Relaxed structures: TaSe2

In TaSe2, one Ta atom in 12 (site 2 of 2) was replaced by Ni or Ga. All runs used one cell of 36 atoms, in which the atoms and the lattice relaxed.

Ni substituting for Ta (site 2 of 2) in TaSe2 (P63/mmc), 1 in 12, spin-polarized, relaxed in r2SCAN+rVV10:
{"group": "P-62m", "cell": {"a": 6.009, "c": 25.337}, "sites": [["Ni", "1a", 0, 0, 0], ["Se", "6i", 0, "1/3", 0.4346], ["Se", "6i", 0, 0.3337, 0.1847], ["Se", "6i", 0, 0.6662, 0.064], ["Se", "6i", 0, 0.6669, 0.3142], ["Ta", "1b", 0, 0, 0.5], ["Ta", "2c", "1/3", "2/3", 0], ["Ta", "2d", "1/3", "2/3", 0.5], ["Ta", "2e", 0, 0, 0.2494], ["Ta", "4h", "1/3", "2/3", 0.2496]]}

Ni substituting for Ta (site 2 of 2) in TaSe2 (P63/mmc), 1 in 12, spin-polarized, relaxed in rVV10:
{"group": "P-62m", "cell": {"a": 6.086, "c": 25.334}, "sites": [["Ni", "1a", 0, 0, 0], ["Se", "6i", 0, 0.3328, 0.3157], ["Se", "6i", 0, 0.3336, 0.0652], ["Se", "6i", 0, 0.6657, 0.1835], ["Se", "6i", 0, 0.6667, 0.4335], ["Ta", "1b", 0, 0, 0.5], ["Ta", "2c", "1/3", "2/3", 0], ["Ta", "2d", "1/3", "2/3", 0.5], ["Ta", "2e", 0, 0, 0.2493], ["Ta", "4h", "1/3", "2/3", 0.2498]]}

Ga substituting for Ta (site 2 of 2) in TaSe2 (P63/mmc), 1 in 12, relaxed in r2SCAN+rVV10:
{"group": "P-62m", "cell": {"a": 6.04, "c": 25.293}, "sites": [["Ga", "1b", 0, 0, 0.5], ["Se", "6i", 0, 0.3333, 0.065], ["Se", "6i", 0, 0.3335, 0.3136], ["Se", "6i", 0, 0.6563, 0.4345], ["Se", "6i", 0, 0.6668, 0.1845], ["Ta", "1a", 0, 0, 0], ["Ta", "2c", "1/3", "2/3", 0], ["Ta", "2d", "1/3", "2/3", 0.5], ["Ta", "2e", 0, 0, 0.2491], ["Ta", "4h", "1/3", "2/3", 0.249]]}

Ga substituting for Ta (site 2 of 2) in TaSe2 (P63/mmc), 1 in 12, relaxed in rVV10:
{"group": "P-62m", "cell": {"a": 6.13, "c": 25.332}, "sites": [["Ga", "1b", 0, 0, 0.5], ["Se", "6i", 0, 0.3333, 0.0661], ["Se", "6i", 0, 0.3335, 0.3151], ["Se", "6i", 0, 0.6517, 0.4332], ["Se", "6i", 0, 0.6668, 0.1838], ["Ta", "1a", 0, 0, 0], ["Ta", "2c", "1/3", "2/3", 0], ["Ta", "2d", "1/3", "2/3", 0.5], ["Ta", "2e", 0, 0, 0.2494], ["Ta", "4h", "1/3", "2/3", 0.2493]]}
